Relaxed structures: PtTe5

Shear strain was applied to PtTe5 between [010] and [100]. The strain is the decrease of the right angle between them, in hundredths of a radian. Only the atoms relaxed in the strained cells.

PtTe5 (P2/m), relaxed in r2SCAN+SOC (our DFT code):
{"group": "P2/m", "cell": {"a": 5.23, "b": 4.124, "c": 8.427, "beta": 90.76}, "sites": [["Pt", "1a", 0, 0, 0], ["Te", "1f", 0, 0.5, 0.5], ["Te", "2m", 0.2486, 0, 0.2856], ["Te", "2n", 0.289, 0.5, 0.8897]]}

PtTe5 (P2/m), relaxed in rMS-RPBEl (VASP):
{"group": "P2/m", "cell": {"a": 5.155, "b": 4.125, "c": 8.331, "beta": 90.72}, "sites": [["Pt", "1a", 0, 0, 0], ["Te", "1f", 0, 0.5, 0.5], ["Te", "2m", 0.251, 0, 0.7206], ["Te", "2n", 0.2926, 0.5, 0.1145]]}

PtTe5 (P2/m), relaxed in HSEsol (our DFT code):
{"group": "P2/m", "cell": {"a": 5.07, "b": 4.079, "c": 8.251, "beta": 90.89}, "sites": [["Pt", "1a", 0, 0, 0], ["Te", "1f", 0, 0.5, 0.5], ["Te", "2m", 0.2555, 0, 0.2871], ["Te", "2n", 0.2904, 0.5, 0.8867]]}

PtTe5 (P2/m), relaxed in HSE06 (our DFT code):
{"group": "P2/m", "cell": {"a": 5.161, "b": 4.106, "c": 8.391, "beta": 90.37}, "sites": [["Pt", "1a", 0, 0, 0], ["Te", "1f", 0, 0.5, 0.5], ["Te", "2m", 0.2446, 0, 0.2856], ["Te", "2n", 0.291, 0.5, 0.89]]}

PtTe5 (P2/m), +1.12% shear strain between [010] and [100], relaxed in r2SCAN (our DFT code):
{"group": "P-1", "cell": {"a": 4.128, "b": 5.213, "c": 8.4, "alpha": 89.28, "beta": 89.99, "gamma": 89.36}, "sites": [["Pt", "1a", 0, 0, 0], ["Te", "1f", 0.5, 0, 0.5], ["Te", "2i", 0.0029, 0.7504, 0.2863], ["Te", "2i", 0.497, 0.2904, 0.1109]]}

PtTe5 (P2/m), +1.12% shear strain between [010] and [100], relaxed in PBEsol (our DFT code):
{"group": "P-1", "cell": {"a": 4.111, "b": 5.096, "c": 8.084, "alpha": 89.15, "beta": 89.99, "gamma": 89.36}, "sites": [["Pt", "1a", 0, 0, 0], ["Te", "1f", 0.5, 0, 0.5], ["Te", "2i", 0.0025, 0.726, 0.2859], ["Te", "2i", 0.4974, 0.2903, 0.1217]]}

PtTe5 (P2/m), +1.12% shear strain between [010] and [100], relaxed in r2SCAN+SOC (our DFT code):
{"group": "P-1", "cell": {"a": 4.124, "b": 5.23, "c": 8.427, "alpha": 89.23, "beta": 89.99, "gamma": 89.36}, "sites": [["Pt", "1a", 0, 0, 0], ["Te", "1f", 0.5, 0, 0.5], ["Te", "2i", 0.0026, 0.7514, 0.2857], ["Te", "2i", 0.4974, 0.289, 0.1102]]}

PtTe5 (P2/m), +1.12% shear strain between [010] and [100], relaxed in rMS-RPBEl (VASP):
{"group": "P-1", "cell": {"a": 4.126, "b": 5.155, "c": 8.326, "alpha": 90.68, "beta": 90.0, "gamma": 90.64}, "sites": [["Pt", "1a", 0, 0, 0], ["Te", "1f", 0.5, 0, 0.5], ["Te", "2i", 0.0029, 0.2514, 0.7205], ["Te", "2i", 0.4968, 0.7074, 0.8854]]}

PtTe5 (P2/m), +1.12% shear strain between [010] and [100], relaxed in HSEsol (our DFT code):
{"group": "P-1", "cell": {"a": 4.078, "b": 5.071, "c": 8.252, "alpha": 89.11, "beta": 89.99, "gamma": 89.36}, "sites": [["Pt", "1a", 0, 0, 0], ["Te", "1f", 0.5, 0, 0.5], ["Te", "2i", 0.0026, 0.7446, 0.2871], ["Te", "2i", 0.4977, 0.2904, 0.1133]]}

PtTe5 (P2/m), +1.12% shear strain between [010] and [100], relaxed in HSE06 (our DFT code):
{"group": "P-1", "cell": {"a": 4.107, "b": 5.159, "c": 8.391, "alpha": 89.64, "beta": 89.99, "gamma": 89.36}, "sites": [["Pt", "1a", 0, 0, 0], ["Te", "1f", 0.5, 0, 0.5], ["Te", "2i", 0.0023, 0.7554, 0.2856], ["Te", "2i", 0.4978, 0.291, 0.1099]]}

PtTe5 (P2/m), +2.25% shear strain between [010] and [100], relaxed in r2SCAN (our DFT code):
{"group": "P-1", "cell": {"a": 4.128, "b": 5.213, "c": 8.4, "alpha": 89.28, "beta": 89.98, "gamma": 88.71}, "sites": [["Pt", "1a", 0, 0, 0], ["Te", "1f", 0.5, 0, 0.5], ["Te", "2i", 0.0056, 0.7505, 0.2863], ["Te", "2i", 0.4943, 0.2905, 0.1108]]}

PtTe5 (P2/m), +2.25% shear strain between [010] and [100], relaxed in PBEsol (our DFT code):
{"group": "P-1", "cell": {"a": 4.111, "b": 5.097, "c": 8.084, "alpha": 89.15, "beta": 89.98, "gamma": 88.71}, "sites": [["Pt", "1a", 0, 0, 0], ["Te", "1f", 0.5, 0, 0.5], ["Te", "2i", 0.0051, 0.7263, 0.286], ["Te", "2i", 0.4948, 0.2903, 0.1215]]}

PtTe5 (P2/m), +2.25% shear strain between [010] and [100], relaxed in r2SCAN+SOC (our DFT code):
{"group": "P-1", "cell": {"a": 4.125, "b": 5.23, "c": 8.427, "alpha": 89.23, "beta": 89.98, "gamma": 88.71}, "sites": [["Pt", "1a", 0, 0, 0], ["Te", "1f", 0.5, 0, 0.5], ["Te", "2i", 0.0052, 0.7515, 0.2856], ["Te", "2i", 0.4948, 0.2891, 0.1102]]}

PtTe5 (P2/m), +2.25% shear strain between [010] and [100], relaxed in rMS-RPBEl (VASP):
{"group": "P-1", "cell": {"a": 4.126, "b": 5.155, "c": 8.326, "alpha": 90.68, "beta": 90.0, "gamma": 91.29}, "sites": [["Pt", "1a", 0, 0, 0], ["Te", "1f", 0.5, 0, 0.5], ["Te", "2i", 0.0055, 0.2513, 0.7204], ["Te", "2i", 0.4939, 0.7074, 0.8855]]}

PtTe5 (P2/m), +2.25% shear strain between [010] and [100], relaxed in HSEsol (our DFT code):
{"group": "P-1", "cell": {"a": 4.078, "b": 5.071, "c": 8.252, "alpha": 89.11, "beta": 89.98, "gamma": 88.71}, "sites": [["Pt", "1a", 0, 0, 0], ["Te", "1f", 0.5, 0, 0.5], ["Te", "2i", 0.005, 0.7446, 0.287], ["Te", "2i", 0.4953, 0.2904, 0.1132]]}

PtTe5 (P2/m), +2.25% shear strain between [010] and [100], relaxed in HSE06 (our DFT code):
{"group": "P-1", "cell": {"a": 4.107, "b": 5.16, "c": 8.391, "alpha": 89.64, "beta": 89.99, "gamma": 88.71}, "sites": [["Pt", "1a", 0, 0, 0], ["Te", "1f", 0.5, 0, 0.5], ["Te", "2i", 0.0046, 0.7554, 0.2855], ["Te", "2i", 0.4957, 0.2911, 0.1099]]}

PtTe5 (P2/m), +3.38% shear strain between [010] and [100], relaxed in r2SCAN (our DFT code):
{"group": "P-1", "cell": {"a": 4.128, "b": 5.213, "c": 8.4, "alpha": 89.28, "beta": 89.97, "gamma": 88.06}, "sites": [["Pt", "1a", 0, 0, 0], ["Te", "1f", 0.5, 0, 0.5], ["Te", "2i", 0.0082, 0.7506, 0.2863], ["Te", "2i", 0.4917, 0.2906, 0.1107]]}

PtTe5 (P2/m), +3.38% shear strain between [010] and [100], relaxed in PBEsol (our DFT code):
{"group": "P-1", "cell": {"a": 4.111, "b": 5.097, "c": 8.084, "alpha": 89.15, "beta": 89.97, "gamma": 88.06}, "sites": [["Pt", "1a", 0, 0, 0], ["Te", "1f", 0.5, 0, 0.5], ["Te", "2i", 0.0076, 0.7266, 0.2861], ["Te", "2i", 0.4922, 0.2902, 0.1213]]}

PtTe5 (P2/m), +3.38% shear strain between [010] and [100], relaxed in r2SCAN+SOC (our DFT code):
{"group": "P-1", "cell": {"a": 4.125, "b": 5.231, "c": 8.427, "alpha": 89.23, "beta": 89.97, "gamma": 88.06}, "sites": [["Pt", "1a", 0, 0, 0], ["Te", "1f", 0.5, 0, 0.5], ["Te", "2i", 0.0078, 0.7516, 0.2856], ["Te", "2i", 0.4923, 0.2891, 0.1101]]}

PtTe5 (P2/m), +3.38% shear strain between [010] and [100], relaxed in rMS-RPBEl (VASP):
{"group": "P-1", "cell": {"a": 4.126, "b": 5.155, "c": 8.326, "alpha": 90.68, "beta": 90.0, "gamma": 91.94}, "sites": [["Pt", "1a", 0, 0, 0], ["Te", "1f", 0.5, 0, 0.5], ["Te", "2i", 0.0079, 0.2512, 0.7204], ["Te", "2i", 0.4913, 0.7074, 0.8856]]}

PtTe5 (P2/m), +3.38% shear strain between [010] and [100], relaxed in HSEsol (our DFT code):
{"group": "P-1", "cell": {"a": 4.079, "b": 5.072, "c": 8.252, "alpha": 89.11, "beta": 89.97, "gamma": 88.06}, "sites": [["Pt", "1a", 0, 0, 0], ["Te", "1f", 0.5, 0, 0.5], ["Te", "2i", 0.0074, 0.7447, 0.287], ["Te", "2i", 0.4929, 0.2905, 0.1132]]}

PtTe5 (P2/m), +3.38% shear strain between [010] and [100], relaxed in HSE06 (our DFT code):
{"group": "P-1", "cell": {"a": 4.108, "b": 5.16, "c": 8.391, "alpha": 89.64, "beta": 89.98, "gamma": 88.06}, "sites": [["Pt", "1a", 0, 0, 0], ["Te", "1f", 0.5, 0, 0.5], ["Te", "2i", 0.0071, 0.7554, 0.2855], ["Te", "2i", 0.4932, 0.2913, 0.1098]]}
